Relaxed structures: TiO2

Films of TiO2 with (010) faces were cut to different thicknesses. Each has the bulk's composition, and bare surfaces. The in-plane lattice was held at the bulk's, and all atoms relaxed.

TiO2 (Pbcn), relaxed in LDA (VASP):
{"group": "Pbcn", "cell": {"a": 4.505, "b": 5.446, "c": 4.853}, "sites": [["O", "8d", 0.2282, 0.1176, 0.4184], ["Ti", "4c", 0, 0.1727, 0.75]]}

The (010) surface of TiO2 (Pbcn), 5.4 Å film, relaxed in LDA (VASP):
12
Lattice="4.8534 0 0 0 4.5051 0 0 0 17.1566" pbc="T T F"
O 2.263 1.106 6.446
O 0.163 3.399 6.446
Ti 3.64 0 7.068
Ti 1.213 2.253 7.446
O 4.569 1.201 8.025
O 2.711 3.304 8.025
O 2.143 1.201 9.131
O 0.284 3.304 9.131
Ti 3.64 2.253 9.711
Ti 1.213 0 10.089
O 4.69 1.106 10.711
O 2.59 3.399 10.711

The (010) surface of TiO2 (Pbcn), 8.1 Å film, relaxed in LDA (VASP):
18
Lattice="4.8534 0 0 0 4.5051 0 0 0 19.8731" pbc="T T F"
O 2.244 1.106 6.452
O 0.183 3.4 6.452
Ti 3.64 0 7.029
Ti 1.213 2.253 7.476
O 4.529 1.215 8
O 2.751 3.291 8
O 2.068 1.21 9.172
O 0.359 3.295 9.172
Ti 3.64 2.253 9.6
Ti 1.213 0 10.273
O 4.495 1.042 10.701
O 2.786 3.463 10.701
O 2.102 1.038 11.873
O 0.325 3.467 11.873
Ti 3.64 0 12.397
Ti 1.213 2.253 12.844
O 4.67 1.147 13.421
O 2.61 3.358 13.421

The (010) surface of TiO2 (Pbcn), 10.9 Å film, relaxed in LDA (VASP):
24
Lattice="4.8534 0 0 0 4.5051 0 0 0 22.5896" pbc="T T F"
O 2.24 1.105 6.45
O 0.186 3.4 6.45
Ti 3.64 0 7.017
Ti 1.213 2.253 7.478
O 4.525 1.217 7.988
O 2.755 3.288 7.988
O 2.061 1.209 9.179
O 0.366 3.296 9.179
Ti 3.64 2.253 9.571
Ti 1.213 0 10.304
O 4.47 1.031 10.679
O 2.81 3.474 10.679
O 2.043 1.031 11.911
O 0.383 3.474 11.911
Ti 3.64 0 12.286
Ti 1.213 2.253 13.018
O 4.488 1.209 13.411
O 2.792 3.296 13.411
O 2.098 1.217 14.602
O 0.329 3.288 14.602
Ti 3.64 2.253 15.111
Ti 1.213 0 15.572
O 4.667 1.105 16.14
O 2.613 3.4 16.14
